Relaxed structures: NiAg3

The outermost plane of Ag on both faces of a (111) film of NiAg3 was replaced by Cu, Cd or Pt. The film has 16 atoms in its cell. They relaxed, at the in-plane lattice that an earlier step gave it.

A (111) film of NiAg3, about 9 Å thick, relaxed in PBEsol (GPAW):
16
Lattice="5.5406 0 0 -2.7703 4.7983 0 0 0 19.7859" pbc="T T F"
Ag 0 1.614 6.473
Ag -1.372 3.991 6.473
Ag 1.372 3.991 6.473
Ni 2.77 1.599 6.668
Ni 0 3.199 8.732
Ag 1.374 0.793 8.771
Ag 4.166 0.793 8.771
Ag 2.77 3.211 8.771
Ag -1.374 2.405 11.015
Ag 1.374 2.405 11.015
Ag 0 4.786 11.015
Ni 0 0 11.054
Ni 2.77 1.599 13.118
Ag 0 1.584 13.312
Ag -1.398 4.006 13.312
Ag 1.398 4.006 13.312

A (111) film of NiAg3, about 9 Å thick, with Cu for the outermost Ag, relaxed in PBEsol (GPAW):
16
Lattice="5.5406 0 0 -2.7703 4.7983 0 0 0 19.8323" pbc="T T F"
Ni 2.77 1.599 6.742
Cu 0 1.723 6.758
Cu -1.278 3.937 6.758
Cu 1.278 3.937 6.758
Ag 1.371 0.791 8.787
Ag 4.17 0.791 8.787
Ni 0 3.199 8.766
Ag 2.77 3.215 8.787
Ag -1.371 2.407 11.045
Ag 1.371 2.407 11.045
Ag 0 4.782 11.045
Ni 0 0 11.066
Cu 0 1.476 13.074
Ni 2.77 1.599 13.091
Cu -1.492 4.06 13.074
Cu 1.492 4.06 13.074

A (111) film of NiAg3, about 9 Å thick, with Cd for the outermost Ag, relaxed in PBEsol (GPAW):
16
Lattice="5.5406 0 0 -2.7703 4.7983 0 0 0 19.8323" pbc="T T F"
Cd 0 1.605 6.369
Cd -1.38 3.996 6.369
Cd 1.38 3.996 6.369
Ni 2.77 1.599 6.685
Ni 0 3.199 8.744
Ag 1.373 0.793 8.795
Ag 4.168 0.793 8.795
Ag 2.77 3.213 8.795
Ag -1.373 2.406 11.038
Ag 1.373 2.406 11.038
Ag 0 4.784 11.038
Ni 0 0 11.089
Ni 2.77 1.599 13.147
Cd 0 1.593 13.463
Cd -1.39 4.002 13.463
Cd 1.39 4.002 13.463

A (111) film of NiAg3, about 9 Å thick, with Pt for the outermost Ag, spin-polarized, relaxed in PBEsol (GPAW):
16
Lattice="5.5406 0 0 -2.7703 4.7983 0 0 0 19.8323" pbc="T T F"
Pt 0 1.615 6.562
Ni 2.77 1.599 6.597
Pt -1.372 3.991 6.562
Pt 1.372 3.991 6.562
Ni 0 3.199 8.606
Ag 1.377 0.795 8.813
Ag 4.164 0.795 8.813
Ag 2.77 3.209 8.813
Ag -1.377 2.404 11.02
Ag 1.377 2.404 11.02
Ag 0 4.788 11.02
Ni 0 0 11.226
Ni 2.77 1.599 13.235
Pt 0 1.584 13.271
Pt -1.399 4.006 13.271
Pt 1.399 4.006 13.271
